Mn3Pt2PdNi6 (Pmm2)

This crystal was built from Fe3Pt2PdNi6 (Pmm2; itself made from Ni3Fe by substitution) by replacing Fe by Mn.

Structure relaxed by PBEsol in our DFT code. Also run on that structure: the hybrid HSE06 (our DFT code) and r2SCAN (VASP). Relaxed separately: the machine-learned potential SevenNet-l3i5.

Computing times, on virtual CPUs of a shared AMD EPYC server
Method | k-points | One run
PBEsol (our DFT code) | 9×9×3 | 2.2 min on 2 CPUs
r2SCAN (VASP) | 9×9×3 | not given
HSE06 (our DFT code) | 9×9×3 | 3.8 min on 16 CPUs
SevenNet-l3i5 | n/a | under 1 s on 1 CPU
One run is the wall time to compute the 12-atom cell from scratch, at fixed geometry with those k-points, plus any analysis of its bands, orbitals and charges, which differs between methods.

The formation energy's elemental references include antiferromagnetic fcc Mn. HSE06 tends to make a metal's bands too wide and its moments too large, so a GGA is often nearer to measurement. The density of states is a broadened average over interpolated bands, and can be 20% or more from the value at the Fermi level itself. Bulk Mn3Pt2PdNi6 was computed with parallel spins. At its relaxed geometry under PBEsol, one antiparallel start ends within 15 meV per magnetic atom, so the true order is left open.

Property | Method and value
Formation energy (eV/atom) | PBEsol gives −0.154, SevenNet-l3i5 gives −0.169
Spin moment per atom (μB) | PBEsol gives 1.18, HSE06 gives 1.44, r2SCAN gives 1.34
Volume per atom (Å³) | PBEsol gives 12.07, SevenNet-l3i5 gives 12.63
Bulk modulus (GPa) | SevenNet-l3i5 gives 174
Density of states within 0.4 eV of E_F (states/eV per atom) | PBEsol gives 1.09, HSE06 gives 0.30, r2SCAN gives 0.60

It has no band gap in PBEsol, and the states at the Fermi level are mainly Ni d and Mn d. It has none in HSE06 either.

At 0 K, SevenNet-l3i5 finds no imaginary vibration in a supercell of 48 atoms.

The crystal is orthorhombic (Pmm2). Its primitive cell in extended XYZ format, in Å:
12
Lattice="3.6252 0 0 0 3.6655 0 0 0 10.9043" pbc="T T T"
Mn 0 0 0.046
Mn 0 0 7.179
Mn 0 0 3.679
Ni 0 1.833 8.982
Ni 0 1.833 5.506
Ni 1.813 0 5.502
Ni 1.813 1.833 7.185
Ni 0 1.833 1.865
Ni 1.813 0 1.867
Pd 1.813 1.833 0.048
Pt 1.813 0 8.982
Pt 1.813 1.833 3.68